Crystal record: AuCuCoSn (P3m1)

The starting structure is that of SnCu (P6_3/mmc), with 1/2 of the Cu replaced by Co and 1/2 of the Sn replaced by Au in one ordered arrangement.

Method
We optimised the atoms and lattice with plane-wave PBEsol in VASP, keeping the symmetry. For comparison we relaxed it with the machine-learned potential PET-OMat-S.

Computing times, on virtual CPUs of a shared server
Method | k-points | One run
PBEsol (VASP) | 10×10×7 | 44 s on 1 CPU
r2SCAN (VASP) | 10×10×7 | 3.4 min on 1 CPU
PET-OMat-S | n/a | under 1 s on 1 CPU
One run is the wall time to compute the 4-atom cell from scratch, at fixed geometry with those k-points, plus any analysis of its bands, orbitals and charges, which differs between methods.

The properties listed below are for a state with no moment on Co. The plasma energy is the unscreened one, from the bands' slopes on the Fermi surface, which was sampled on a fine grid of its own, and not on the k-mesh. It is not the plasmon's energy, which is shifted by transitions between bands. Among metals that have been measured, Drude fits to optical data mostly come within 10% of such values for simple and noble metals. They are up to about 40% lower for transition metals and their compounds, and lower still for strongly correlated ones. The mean over directions is a root mean square. Spin-orbit coupling can matter with Au: in tests on metals with 5d elements, it lowered the plasma energy by 5% typically and 17% at most. The product ρλ of resistivity and mean free path follows from the Fermi surface alone, which was sampled on a fine grid of its own, and not on the k-mesh. It assumes one mean free path λ for all electrons, and gives neither ρ nor λ by itself. The smaller it is, the less resistivity a thin film's or wire's surfaces add. As a guide to real films it is rough: among metals that have been measured, fits to resistivity against thickness match it for some, and are larger for most, at times tenfold. The mean over directions is a harmonic one. Spin-orbit coupling can matter with Au: in tests on W and Pt, it raised ρλ by 10 to 25%.

Structure
The crystal is trigonal (P3m1). Its primitive cell in fractional coordinates:
a, b, c = 3.954, 3.954, 4.902 Å; α, β, γ = 90°, 90°, 120°
Co 0 0 0.0056
Cu 0 0 0.5082
Sn 0.3333 0.6667 0.2173
Au 0.6667 0.3333 0.769

Properties
Property | PBEsol | PET-OMat-S
Formation energy (eV/atom) | 0.164 | 0.146
Volume per atom (Å³) | 16.60 | 17.47
Drude plasma energy (mean over directions), in eV | 3.94 | n/a
Resistivity times mean free path, ρλ (mean over directions), in 10⁻¹⁶ Ω m² | 13.0 | n/a

It has no band gap in PBEsol, and the states at the Fermi level are mainly Co d.

Stability
At 0 K, PBEsol finds no imaginary vibration at the zone centre. In PBEsol it is unstable against its elements.